Tetragonal LaScGa2O6 from first principles

LaScGa2O6 was derived from LaYAl2O6 (P4/mmm; itself made from LaAlO3 by substitution) by replacing Al by Ga, then replacing Y by Sc.

Method
VASP relaxed the cell in PBE, with PBE PAW potentials (O, Sc_sv, Ga_d, La), a 520 eV cutoff, Gaussian smearing of 0.02 eV. That geometry also served for RPBE (Quantum ESPRESSO). A copy was also relaxed with the machine-learned potential SevenNet-0.

Computing times, on virtual CPUs of a shared server
Method | k-points | One run
PBE (VASP) | 7×7×3 | not given
RPBE (Quantum ESPRESSO) | 7×7×3 | 6 min on 2 CPUs
SevenNet-0 | n/a | under 1 s on 1 CPU
One run is the wall time to compute the 10-atom cell from scratch, at fixed geometry with those k-points, plus any analysis of its bands, orbitals and charges, which differs between methods.

A machine-learned potential finds that this structure, once disturbed, distorts and gains at least 272 meV per atom. In PBE, the valence edge lies off the points of symmetry and was only roughly located, which at times puts the hole mass 10% or more off.

Structure
The crystal is tetragonal (P4/mmm). Its primitive cell in extended XYZ format, in Å:
10
Lattice="3.8543 0 0 0 3.8543 0 0 0 7.69" pbc="T T T"
O 1.927 0 5.686
O 0 1.927 5.686
O 0 0 0
O 1.927 0 2.004
O 0 1.927 2.004
O 0 0 3.845
Ga 0 0 5.719
Ga 0 0 1.971
Sc 1.927 1.927 3.845
La 1.927 1.927 0

Stability
At 0 K, PBE finds it unstable, with imaginary vibration at the zone centre (down to 275i cm⁻¹).

Properties
Property | Method and value
Band gap (eV) | PBE gives 1.81, RPBE gives 1.85
Formation energy (eV/atom) | PBE gives −2.317, SevenNet-0 gives −2.353
Volume per atom (Å³) | PBE gives 11.42, SevenNet-0 gives 11.44
Harmonic-mean electron mass (m_e) | PBE gives 0.917, RPBE gives 0.969
Harmonic-mean hole mass (m_e) | PBE gives 1.46, RPBE gives 1.64
Long-wavelength refractive index | PBE gives 2.47

In PBE the gap is indirect; the valence edge is mainly O p; the conduction edge is mainly Sc d. With 9×9×5 k-points in place of 7×7×3, PBE gives a harmonic-mean hole mass of 1.58 m_e.